Relaxed structures: Si

The crystal structure of Si was changed from Cmcm to Ia-3 or R-3. The composition was held, and the atoms and the lattice relaxed within each structure's symmetry.

Si (Cmcm), relaxed in LDA (GPAW):
{"group": "Cmcm", "cell": {"a": 3.805, "b": 10.648, "c": 12.582}, "sites": [["Si", "8f", 0, 0.0289, 0.5907], ["Si", "8f", 0, 0.243, 0.555], ["Si", "8f", 0, 0.4288, 0.6572]]}

Si (Cmcm), relaxed in vdW-DF-C09 (SIESTA):
{"group": "Cmcm", "cell": {"a": 3.853, "b": 10.814, "c": 12.748}, "sites": [["Si", "8f", 0, 0.029, 0.5908], ["Si", "8f", 0, 0.2429, 0.5553], ["Si", "8f", 0, 0.4286, 0.6573]]}

Si (Ia-3), relaxed in vdW-DF-C09 (SIESTA):
{"group": "Ia-3", "cell": {"a": 6.671}, "sites": [["Si", "16c", 0.1479, 0.1479, 0.1479]]}

Si (R-3), relaxed in vdW-DF-C09 (SIESTA):
{"group": "R-3", "cell": {"a": 9.474, "c": 5.647}, "sites": [["Si", "6c", 0, 0, 0.2841], ["Si", "18f", 0.036, 0.2666, 0.242]]}
